Relaxed structures: NpAl4

Films of NpAl4 with (100) faces were cut to different thicknesses. Each has the bulk's composition, and bare surfaces. Indices refer to the conventional cell of the ordered crystal (Imma). The in-plane lattice was held at the bulk's, and all atoms relaxed.

NpAl4 (Imma), spin-polarized, not the ground state, relaxed in PBEsol:
{"group": "Imma", "cell": {"a": 4.396, "b": 6.043, "c": 13.719}, "sites": [["Al", "4b", 0, 0, 0.5], ["Al", "4e", 0, 0.25, 0.8868], ["Al", "8h", 0, 0.0139, 0.6992], ["Np", "4e", 0, 0.25, 0.108]]}

NpAl4 (Imma), spin-polarized, not the ground state, relaxed in r2SCAN:
{"group": "Imma", "cell": {"a": 4.444, "b": 6.201, "c": 13.743}, "sites": [["Al", "4b", 0, 0, 0.5], ["Al", "4e", 0, 0.25, 0.1155], ["Al", "8h", 0, 0.0284, 0.301], ["Np", "4e", 0, 0.25, 0.8897]]}

The (100) surface of NpAl4 (Imma), 4.4 Å film, spin-polarized, not the ground state, relaxed in PBEsol:
20
Lattice="13.7185 0 0 0 6.0426 0 0 0 15.1978" pbc="T T F"
Al 2.794 0.039 6.387
Al 2.794 2.982 6.387
Al 10.924 3.06 6.387
Al 10.924 6.004 6.387
Np 8.327 1.511 6.484
Np 5.392 4.532 6.484
Al 0 0 6.73
Al 5.161 1.511 6.692
Al 0 3.021 6.73
Al 8.558 4.532 6.692
Al 6.859 0 8.468
Al 1.699 1.511 8.506
Al 6.859 3.021 8.468
Al 12.02 4.532 8.506
Np 12.251 1.511 8.714
Np 1.468 4.532 8.714
Al 4.065 0.039 8.811
Al 4.065 2.982 8.811
Al 9.653 3.06 8.811
Al 9.653 6.004 8.811

The (100) surface of NpAl4 (Imma), 4.4 Å film, spin-polarized, not the ground state, relaxed in r2SCAN:
20
Lattice="13.7427 0 0 0 6.2013 0 0 0 15.1978" pbc="T T F"
Np 8.491 1.55 6.388
Np 5.251 4.651 6.388
Al 2.725 0.203 6.461
Al 2.725 2.898 6.461
Al 11.017 3.304 6.461
Al 11.017 5.998 6.461
Al 5.18 1.55 6.595
Al 8.562 4.651 6.595
Al 0 0 6.928
Al 0 3.101 6.928
Al 6.871 0 8.27
Al 6.871 3.101 8.27
Al 1.691 1.55 8.603
Al 12.052 4.651 8.603
Al 4.146 0.203 8.736
Al 4.146 2.898 8.736
Al 9.597 3.304 8.736
Al 9.597 5.998 8.736
Np 12.123 1.55 8.81
Np 1.62 4.651 8.81

The (100) surface of NpAl4 (Imma), 6.6 Å film, spin-polarized, not the ground state, relaxed in PBEsol:
30
Lattice="13.7185 0 0 0 6.0426 0 0 0 17.3955" pbc="T T F"
Al 2.797 0.052 6.405
Al 2.797 2.97 6.405
Al 10.921 3.073 6.405
Al 10.921 5.991 6.405
Np 8.25 1.511 6.458
Np 5.468 4.532 6.458
Al 5.206 1.511 6.664
Al 8.513 4.532 6.664
Al 0 0 6.81
Al 0 3.021 6.81
Al 4.124 0.021 8.698
Al 6.859 0 8.698
Al 1.587 1.511 8.698
Np 12.138 1.511 8.698
Al 4.124 3 8.698
Al 6.859 3.021 8.698
Al 9.594 3.043 8.698
Np 1.581 4.532 8.698
Al 12.131 4.532 8.698
Al 9.594 6.021 8.698
Al 0 0 10.585
Al 0 3.021 10.585
Al 5.206 1.511 10.731
Al 8.513 4.532 10.731
Np 8.25 1.511 10.938
Np 5.468 4.532 10.938
Al 2.797 0.052 10.99
Al 2.797 2.97 10.99
Al 10.921 3.073 10.99
Al 10.921 5.991 10.99

The (100) surface of NpAl4 (Imma), 8.8 Å film, spin-polarized, not the ground state, relaxed in PBEsol:
40
Lattice="13.7185 0 0 0 6.0426 0 0 0 19.5933" pbc="T T F"
Al 2.789 0.021 6.374
Al 2.789 3 6.374
Al 10.93 3.042 6.374
Al 10.93 6.021 6.374
Np 8.25 1.511 6.483
Np 5.469 4.532 6.483
Al 5.189 1.511 6.633
Al 8.53 4.532 6.633
Al 0 0 6.726
Al 0 3.021 6.726
Al 4.105 0.041 8.683
Al 6.859 0 8.732
Al 1.549 1.511 8.723
Np 12.2 1.511 8.696
Al 4.105 2.98 8.683
Al 6.859 3.021 8.732
Al 9.613 3.062 8.683
Np 1.518 4.532 8.696
Al 12.169 4.532 8.723
Al 9.613 6.001 8.683
Al 0 0 10.861
Al 2.754 0.041 10.91
Al 5.31 1.511 10.871
Np 8.378 1.511 10.897
Al 0 3.021 10.861
Al 2.754 2.98 10.91
Al 10.965 3.062 10.91
Np 5.341 4.532 10.897
Al 8.409 4.532 10.871
Al 10.965 6.001 10.91
Al 6.859 0 12.867
Al 6.859 3.021 12.867
Al 1.67 1.511 12.96
Al 12.048 4.532 12.96
Np 12.328 1.511 13.11
Np 1.391 4.532 13.11
Al 4.07 0.021 13.219
Al 4.07 3 13.219
Al 9.648 3.042 13.219
Al 9.648 6.021 13.219
